Tetragonal ScNbMnFe from first principles

This crystal was modelled from ZrNbMnFe (F-43m) by replacing Zr by Sc, then rearranging the Sc and Nb atoms into a pattern of space group P42/mmc.

How was it computed?
GPAW relaxed the cell in PBEsol, with GPAW's PBE PAW data sets, plane waves to 550 eV, Gaussian smearing of 0.1 eV. That geometry also served for r2SCAN (Quantum ESPRESSO). A copy was also relaxed with the machine-learned potential PET-OMat-S and MS-PBEl (VASP).

Computing times, on virtual CPUs of a shared Intel Xeon server
Method | k-points | One run
PBEsol (GPAW) | 8×8×6 | 3.7 min on 8 CPUs
r2SCAN (Quantum ESPRESSO) | 8×8×6 | not given
MS-PBEl (VASP) | 8×8×6 | not given
PET-OMat-S | n/a | under 1 s on 1 CPU
PBEsol+DMFT (w2dynamics) | 8×8×6 | not given
One run is the wall time to compute the 8-atom cell from scratch, at fixed geometry with those k-points, plus any analysis of its bands, orbitals and charges, which differs between methods. DMFT's k-points and times are for primitive cells, which can have fewer atoms, and one run covers its bands and all the iterations of its loop.

The formation energy's elemental references include antiferromagnetic fcc Mn. MS-PBEl is a meta-GGA “made simple”, meant for molecules on metals. The density of states is a broadened average over interpolated bands, and can be 20% or more from the value at the Fermi level itself. The spins were started parallel, and another order may lie lower. The k-mesh alone can make changes of about 3% in the density of states, so its trend here is hardly resolved.

Where are the atoms?
Tetragonal, P42/mmc (No. 131), with a = 4.313 Å, c = 6.067 Å
Mn 2c (0, 1/2, 0)
Fe 2d (1/2, 0, 0)
Sc 2e (0, 0, 1/4)
Nb 2f (1/2, 1/2, 1/4)

What does the calculation predict?
Formation energy (eV/atom): PBEsol gives −0.078, PET-OMat-S gives −0.051
Spin moment per atom (μB): PBEsol gives 0.12, r2SCAN gives 0.78, MS-PBEl gives 0.00
Volume per atom (Å³): PBEsol gives 14.11, PET-OMat-S gives 14.68
Bulk modulus (GPa): PET-OMat-S gives 155
Density of states at E_F (states/eV per atom): PBEsol gives 0.95, r2SCAN gives 0.84, MS-PBEl gives 0.83

It has no band gap in PBEsol, and the states at the Fermi level are mainly Mn d and Fe d. Dynamical mean-field theory (PBEsol+DMFT in w2dynamics; U = 6.6 eV and J = 0.82 eV on Fe d; U = 6 eV and J = 0.76 eV on Mn d; U = 3 eV and J = 0.48 eV on Nb d) describes the paramagnet at 600 K. Such results depend on U and J. The paramagnet is a Fermi liquid. It has a mass enhancement of 1.5 and no large unscreened d moment.

What is known of its stability?
At 0 K, PET-OMat-S finds no imaginary vibration in a supercell of 64 atoms.